Orthorhombic SrMgMn2O5 from first principles

SrMgMn2O5 was built from SrCaCo2O5 (Pmmm; itself made from Sr2Co2O5 by substitution) by replacing Co by Mn, then replacing Ca by Mg.

Structure relaxed by PBEsol in the program VASP. Relaxed separately: the machine-learned potential MACE-MPA-0.

Computing times, on virtual CPUs of a shared server
Method | k-points | One run
PBEsol (VASP) | 8×6×6 | 3.2 min on 4 CPUs
MACE-MPA-0 | n/a | under 1 s on 1 CPU
One run is the wall time to compute the 9-atom cell from scratch, at fixed geometry with those k-points, plus any analysis of its bands, orbitals and charges, which differs between methods.

A machine-learned potential finds that this structure, once disturbed, distorts and gains at least 186 meV per atom. The density of states is a broadened average over interpolated bands, and can be 20% or more from the value at the Fermi level itself. PBEsol often misses the gap of magnetic compounds like this one. The formation energy's elemental references include antiferromagnetic fcc Mn. Bulk SrMgMn2O5 was computed with parallel spins. At its relaxed geometry under PBEsol, one antiparallel start ends about 20 meV per magnetic atom lower, so the moment, gap and stability given are not the ground state's.

data_SrMgMn2O5
_symmetry_space_group_name_H-M 'Pmmm'
_symmetry_Int_Tables_number 47
_cell_length_a 3.594
_cell_length_b 5.348
_cell_length_c 5.363
_cell_angle_alpha 90
_cell_angle_beta 90
_cell_angle_gamma 90
loop_
_atom_site_label
_atom_site_fract_x
_atom_site_fract_y
_atom_site_fract_z
O1 0.5 0.2457 0.2626
O2 0 0 0
Mg1 0 0 0.5
Mn1 0.5 0 0
Mn2 0.5 0.5 0.5
Sr1 0 0.5 0

Property | Method and value
Formation energy (eV/atom) | PBEsol gives −2.034
Spin moment per atom (μB) | PBEsol gives 0.75
Volume per atom (Å³) | PBEsol gives 11.45, MACE-MPA-0 gives 12.53
Density of states at E_F (states/eV per atom) | PBEsol gives 0.14

It has no band gap in PBEsol, and the states at the Fermi level are mainly Mn d.

At 0 K, MACE-MPA-0 finds it unstable, with imaginary vibration at the zone centre (down to 264i cm⁻¹).